Relaxed structures: Si3C2Sn

Biaxial strain was applied to Si3C2Sn in the (0001) plane. Positive strain is tensile. Indices refer to the conventional cell of the ordered crystal (P3m1). The atoms and the rest of the lattice relaxed, so that the only stress is the imposed one.

Si3C2Sn (P3m1), -2.4% biaxial strain in the (0001) plane, relaxed in PBE:
{"group": "P3m1", "cell": {"a": 3.428, "c": 9.109}, "sites": [["C", "1c", "2/3", "1/3", 0.0307], ["C", "1c", "2/3", "1/3", 0.858], ["Si", "1a", 0, 0, 0.4144], ["Si", "1b", "1/3", "2/3", 0.5297], ["Si", "1b", "1/3", "2/3", 0.7882], ["Sn", "1a", 0, 0, 0.129]]}

Si3C2Sn (P3m1), -1.2% biaxial strain in the (0001) plane, relaxed in PBE:
{"group": "P3m1", "cell": {"a": 3.47, "c": 9.062}, "sites": [["C", "1c", "2/3", "1/3", 0.0316], ["C", "1c", "2/3", "1/3", 0.8582], ["Si", "1a", 0, 0, 0.4161], ["Si", "1b", "1/3", "2/3", 0.5278], ["Si", "1b", "1/3", "2/3", 0.7875], ["Sn", "1a", 0, 0, 0.1288]]}

Si3C2Sn (P3m1), +1.2% biaxial strain in the (0001) plane, relaxed in PBE:
{"group": "P3m1", "cell": {"a": 3.554, "c": 8.975}, "sites": [["C", "1c", "2/3", "1/3", 0.0334], ["C", "1c", "2/3", "1/3", 0.8584], ["Si", "1a", 0, 0, 0.4191], ["Si", "1b", "1/3", "2/3", 0.5243], ["Si", "1b", "1/3", "2/3", 0.7867], ["Sn", "1a", 0, 0, 0.128]]}

Si3C2Sn (P3m1), +2.4% biaxial strain in the (0001) plane, relaxed in PBE:
{"group": "P3m1", "cell": {"a": 3.596, "c": 8.945}, "sites": [["C", "1c", "2/3", "1/3", 0.0338], ["C", "1c", "2/3", "1/3", 0.8588], ["Si", "1a", 0, 0, 0.4202], ["Si", "1b", "1/3", "2/3", 0.523], ["Si", "1b", "1/3", "2/3", 0.7865], ["Sn", "1a", 0, 0, 0.1277]]}

Si3C2Sn (P3m1), +2.4% biaxial strain in the (0001) plane, other dimensions held, relaxed in PBE:
{"group": "P3m1", "cell": {"a": 3.596, "c": 9.012}, "sites": [["C", "1c", "2/3", "1/3", 0.0333], ["C", "1c", "2/3", "1/3", 0.8592], ["Si", "1a", 0, 0, 0.4201], ["Si", "1b", "1/3", "2/3", 0.5234], ["Si", "1b", "1/3", "2/3", 0.7866], ["Sn", "1a", 0, 0, 0.1274]]}
